Relaxed structures: NbWCN

One point defect at a time was put into NbWCN: C vacancy; C-on-N antisite. The perfect cell has 32 atoms. Its lattice was held, and the atoms relaxed.

NbWCN (Pmm2), relaxed in r2SCAN:
{"group": "Pmm2", "cell": {"a": 2.852, "b": 2.937, "c": 5.104}, "sites": [["C", "1a", 0, 0, 0.8207], ["N", "1b", 0, 0.5, 0.342], ["Nb", "1d", 0.5, 0.5, 0.9994], ["W", "1c", 0.5, 0, 0.5045]]}

A neutral C vacancy in NbWCN (Pmm2), 32-atom cell, relaxed in r2SCAN:
{"group": "Fmm2", "cell": {"a": 11.41, "b": 11.749, "c": 10.209}, "sites": [["C", "4a", 0, 0, 0.0894], ["C", "8b", 0.25, 0.25, 0.0885], ["C", "8c", 0, 0.2474, 0.5891], ["C", "8d", 0.2489, 0, 0.5908], ["N", "8c", 0, 0.124, 0.8287], ["N", "8c", 0, 0.1243, 0.3287], ["N", "16e", 0.2494, 0.1259, 0.3293], ["Nb", "16e", 0.1252, 0.1254, 0.0009], ["Nb", "16e", 0.1258, 0.1242, 0.4987], ["W", "8d", 0.1246, 0, 0.7518], ["W", "8d", 0.1252, 0, 0.2476], ["W", "16e", 0.1247, 0.2489, 0.7472]]}

A neutral C vacancy in NbWCN (Pmm2), 32-atom cell, relaxed in PBEsol:
{"group": "Fmm2", "cell": {"a": 11.356, "b": 11.678, "c": 10.153}, "sites": [["C", "4a", 0, 0, 0.089], ["C", "8b", 0.25, 0.25, 0.0881], ["C", "8c", 0, 0.2476, 0.5889], ["C", "8d", 0.249, 0, 0.5905], ["N", "8c", 0, 0.1241, 0.8287], ["N", "8c", 0, 0.1243, 0.329], ["N", "16e", 0.2494, 0.1258, 0.3295], ["Nb", "16e", 0.1252, 0.1254, 0.0005], ["Nb", "16e", 0.1256, 0.124, 0.4989], ["W", "8d", 0.1248, 0, 0.7515], ["W", "8d", 0.1251, 0, 0.2478], ["W", "16e", 0.1247, 0.2491, 0.7475]]}

A neutral C-on-N antisite in NbWCN (Pmm2), 32-atom cell, relaxed in r2SCAN:
{"group": "Fmm2", "cell": {"a": 11.41, "b": 11.749, "c": 10.209}, "sites": [["C", "4a", 0, 0, 0.7032], ["C", "8c", 0, 0.125, 0.9652], ["C", "8c", 0, 0.1253, 0.4639], ["C", "16e", 0.25, 0.1251, 0.9643], ["N", "4a", 0, 0, 0.2044], ["N", "8b", 0.25, 0.25, 0.2046], ["N", "8c", 0, 0.2495, 0.2038], ["N", "8d", 0.2492, 0, 0.2039], ["Nb", "8d", 0.1249, 0, 0.8755], ["Nb", "8d", 0.125, 0, 0.3754], ["Nb", "16e", 0.1251, 0.2498, 0.8755], ["W", "16e", 0.1244, 0.1247, 0.6228], ["W", "16e", 0.125, 0.1249, 0.1228]]}

A neutral C-on-N antisite in NbWCN (Pmm2), 32-atom cell, relaxed in PBEsol:
{"group": "Fmm2", "cell": {"a": 11.356, "b": 11.678, "c": 10.153}, "sites": [["C", "4a", 0, 0, 0.7033], ["C", "8c", 0, 0.125, 0.9649], ["C", "8c", 0, 0.1253, 0.4637], ["C", "16e", 0.25, 0.1251, 0.964], ["N", "4a", 0, 0, 0.2045], ["N", "8b", 0.25, 0.25, 0.2047], ["N", "8c", 0, 0.2495, 0.2039], ["N", "8d", 0.2493, 0, 0.204], ["Nb", "8d", 0.125, 0, 0.3752], ["Nb", "8d", 0.125, 0, 0.8754], ["Nb", "16e", 0.125, 0.2498, 0.8753], ["W", "16e", 0.1245, 0.1248, 0.623], ["W", "16e", 0.125, 0.1249, 0.1231]]}
